Monoclinic HfZrMo2N4 from first principles

The starting structure is that of MoN (P6_3/mmc), with 1/4 of the Mo replaced by Zr and 1/4 of the Mo replaced by Hf in one ordered arrangement.

Method
We optimised the atoms and lattice with plane-wave PBEsol in our DFT code, keeping the symmetry. We then ran the hybrid HSE06 (our DFT code) on the result. For comparison we relaxed it with the machine-learned potential PET-MAD-S 1.6.

Computing times, on virtual CPUs of a shared AMD EPYC server
Method | k-points | One run
PBEsol (our DFT code) | 8×14×7 | 60 s on 1 CPU
r2SCAN (our DFT code) | 8×14×7 | 1.7 min on 1 CPU
rMS-RPBEl (VASP) | 8×14×7 | not given
HSE06 (our DFT code) | 7×11×6 | 61 s on 6 CPUs
PET-MAD-S 1.6 | n/a | under 1 s on 1 CPU
One run is the wall time to compute the 8-atom cell from scratch, at fixed geometry with those k-points, plus any analysis of its bands, orbitals and charges, which differs between methods.

HSE06 tends to make a metal's bands too wide and its moments too large, so a GGA is often nearer to measurement. The density of states is a broadened average over interpolated bands, and can be 20% or more from the value at the Fermi level itself.

Properties
Formation energy (eV/atom): PBEsol gives −1.070, PET-MAD-S 1.6 gives −1.070
Volume per atom (Å³): PBEsol gives 10.78, PET-MAD-S 1.6 gives 11.07
Bulk modulus (GPa): PBEsol gives 310, PET-MAD-S 1.6 gives 276
Density of states at E_F (states/eV per atom): PBEsol gives 0.30, HSE06 gives 0.21
Shear modulus (GPa): PBEsol gives 203, PET-MAD-S 1.6 gives 169

It has no band gap in PBEsol. It has none in HSE06 either.

Stability
At 0 K, PBEsol finds an imaginary vibration in a supercell of 128 atoms, which may only come from too few k-points.

Structure
The crystal is monoclinic (P2/m). Its primitive cell in JSON:
{"lattice_angstrom": [[5.0507, 0.0, -0.0042], [0.0, 2.9595, 0.0], [-0.0048, 0.0, 5.7671]], "species": ["N", "N", "N", "N", "Zr", "Mo", "Mo", "Hf"], "fractional": [[0.1554, 0.5, 0.248], [0.3229, 0.0, 0.7541], [0.6771, 0.0, 0.2459], [0.8446, 0.5, 0.752], [0.5, 0.5, 0.5], [0.0, 0.0, 0.0], [0.0, 0.0, 0.5], [0.5, 0.5, 0.0]]}